Relaxed structures: GaAlNP

Films of GaAlNP with (11-20) faces were cut to different thicknesses. Each has the bulk's composition, and bare surfaces. Indices refer to the conventional cell of the ordered crystal (P3m1). The in-plane lattice was held at the bulk's, and all atoms relaxed.

GaAlNP (P3m1), relaxed in PBE (VASP):
{"group": "P3m1", "cell": {"a": 3.544, "c": 5.857}, "sites": [["Al", "1a", 0, 0, 0.5442], ["Ga", "1c", "2/3", "1/3", 0.967], ["N", "1a", 0, 0, 0.8677], ["P", "1c", "2/3", "1/3", 0.3711]]}

The (11-20) surface of GaAlNP (P3m1), 5.3 Å film, relaxed in PBE (VASP):
12
Lattice="5.857 0 0 0 6.1391 0 0 0 16.5456" pbc="T T F"
P 3.672 5.292 6.104
Al 2.68 3.3 6.683
N 0.879 3.157 6.759
Ga 5.812 4.802 6.862
Ga 0.301 1.985 8.273
P 3.751 1.961 8.273
Al 2.736 5.979 8.273
N 0.804 6.086 8.273
Ga 5.812 4.802 9.684
N 0.879 3.157 9.787
Al 2.68 3.3 9.863
P 3.672 5.292 10.441

The (11-20) surface of GaAlNP (P3m1), 7.1 Å film, relaxed in PBE (VASP):
16
Lattice="5.857 0 0 0 6.1391 0 0 0 18.3184" pbc="T T F"
P 3.682 5.23 5.975
Al 2.683 3.342 6.807
N 0.89 3.246 7.007
Ga 5.735 4.852 7.006
Al 2.712 6.025 8.034
N 0.809 6.118 8.21
Ga 0.269 1.968 8.304
P 3.72 1.961 8.338
Ga 0.269 5.037 10.015
P 3.72 5.031 9.981
N 0.809 3.048 10.109
Al 2.712 2.955 10.285
N 0.89 0.176 11.311
Ga 5.735 1.783 11.313
Al 2.683 0.273 11.511
P 3.682 2.161 12.343

The (11-20) surface of GaAlNP (P3m1), 8.9 Å film, relaxed in PBE (VASP):
20
Lattice="5.857 0 0 0 6.1391 0 0 0 20.0913" pbc="T T F"
P 3.673 5.286 6.006
Al 2.653 3.366 6.722
N 0.874 3.268 7.01
Ga 5.708 4.857 7.064
Al 2.705 6.026 8.093
P 3.734 1.96 8.169
N 0.799 6.118 8.343
Ga 0.252 2.006 8.364
N 0.829 2.982 10.046
Al 2.735 2.963 10.046
Ga 0.268 5.052 10.046
P 3.692 5.084 10.046
Ga 0.252 2.006 11.727
N 0.799 6.118 11.748
P 3.734 1.96 11.922
Al 2.705 6.026 11.998
Ga 5.708 4.857 13.027
N 0.874 3.268 13.082
Al 2.653 3.366 13.37
P 3.673 5.286 14.085

The (11-20) surface of GaAlNP (P3m1), 10.6 Å film, relaxed in PBE (VASP):
24
Lattice="5.857 0 0 0 6.1391 0 0 0 21.8641" pbc="T T F"
P 3.662 5.275 5.96
Al 2.642 3.389 6.767
N 0.871 3.308 7.121
Ga 5.67 4.885 7.106
Al 2.677 6.046 8.025
P 3.725 1.961 8.192
N 0.788 0.007 8.351
Ga 0.243 2.008 8.426
P 3.712 5.067 9.91
Al 2.743 2.973 10.07
Ga 0.252 5.058 10.089
N 0.837 2.996 10.158
N 0.837 6.066 11.706
Ga 0.252 1.989 11.775
Al 2.743 6.042 11.794
P 3.712 1.997 11.955
Ga 0.243 5.077 13.438
N 0.788 3.077 13.513
P 3.725 5.03 13.672
Al 2.677 2.976 13.839
N 0.871 0.239 14.743
Ga 5.67 1.815 14.758
Al 2.642 0.32 15.097
P 3.662 2.205 15.905
